Relaxed structures: Cs2PdI2Cl4

One point defect at a time was put into Cs2PdI2Cl4: I-on-Cl antisite; Cs vacancy. The perfect cell has 36 atoms. Its lattice was held, and the atoms relaxed.

A neutral I-on-Cl antisite in Cs2PdI2Cl4 (I4/mmm), 36-atom cell, relaxed in r2SCAN:
{"group": "Imm2", "cell": {"a": 11.629, "b": 17.84, "c": 11.629}, "sites": [["Cl", "2a", 0, 0, 0.7893], ["Cl", "2b", 0, 0.5, 0.1982], ["Cl", "2b", 0, 0.5, 0.7993], ["Cl", "4c", 0.1994, 0.5, 0.9986], ["Cl", "4c", 0.2, 0, 0.9923], ["Cl", "4d", 0, 0.2477, 0.6999], ["Cl", "4d", 0, 0.2493, 0.3012], ["Cl", "8e", 0.1994, 0.25, 0.5002], ["Cs", "8e", 0.2381, 0.3703, 0.7522], ["Cs", "8e", 0.2496, 0.376, 0.2496], ["I", "2a", 0, 0, 0.2122], ["I", "4d", 0, 0.0799, 0.5069], ["I", "4d", 0, 0.1696, 0.003], ["I", "4d", 0, 0.3294, 0.0008], ["I", "4d", 0, 0.4204, 0.4986], ["Pd", "2a", 0, 0, 0.9906], ["Pd", "2b", 0, 0.5, 0.9989], ["Pd", "4d", 0, 0.2494, 0.5002]]}

A neutral I-on-Cl antisite in Cs2PdI2Cl4 (I4/mmm), 36-atom cell, relaxed in PBEsol:
{"group": "Imm2", "cell": {"a": 11.375, "b": 17.532, "c": 11.375}, "sites": [["Cl", "2a", 0, 0, 0.7838], ["Cl", "2b", 0, 0.5, 0.2008], ["Cl", "2b", 0, 0.5, 0.7962], ["Cl", "4c", 0.2023, 0.5, 0.9983], ["Cl", "4c", 0.2029, 0, 0.9915], ["Cl", "4d", 0, 0.2468, 0.7037], ["Cl", "4d", 0, 0.2496, 0.2992], ["Cl", "8e", 0.2023, 0.25, 0.5008], ["Cs", "8e", 0.2375, 0.3705, 0.7521], ["Cs", "8e", 0.2497, 0.3761, 0.2496], ["I", "2a", 0, 0, 0.2134], ["I", "4d", 0, 0.0819, 0.5036], ["I", "4d", 0, 0.1672, 0.0077], ["I", "4d", 0, 0.3312, 0.001], ["I", "4d", 0, 0.4184, 0.4983], ["Pd", "2a", 0, 0, 0.9884], ["Pd", "2b", 0, 0.5, 0.9986], ["Pd", "4d", 0, 0.2494, 0.501]]}

A neutral Cs vacancy in Cs2PdI2Cl4 (I4/mmm), 36-atom cell, relaxed in r2SCAN:
{"group": "I-42m", "cell": {"a": 11.629, "c": 17.84}, "sites": [["Cl", "16j", 0.0431, 0.243, 0.1263], ["Cl", "16j", 0.0588, 0.2592, 0.6289], ["Cs", "2a", 0, 0, 0], ["Cs", "4c", 0, 0.5, 0], ["Cs", "4d", 0, 0.5, 0.25], ["Cs", "4e", 0, 0, 0.2658], ["I", "8i", 0.2417, 0.2417, 0.4566], ["I", "8i", 0.2453, 0.2453, 0.2985], ["Pd", "8i", 0.2423, 0.2423, 0.1275]]}

A neutral Cs vacancy in Cs2PdI2Cl4 (I4/mmm), 36-atom cell, relaxed in PBEsol:
{"group": "I-42m", "cell": {"a": 11.375, "c": 17.532}, "sites": [["Cl", "16j", 0.0407, 0.2435, 0.1265], ["Cl", "16j", 0.0554, 0.2587, 0.628], ["Cs", "2a", 0, 0, 0], ["Cs", "4c", 0, 0.5, 0], ["Cs", "4d", 0, 0.5, 0.25], ["Cs", "4e", 0, 0, 0.2657], ["I", "8i", 0.2423, 0.2423, 0.4586], ["I", "8i", 0.246, 0.246, 0.2966], ["Pd", "8i", 0.2427, 0.2427, 0.1271]]}
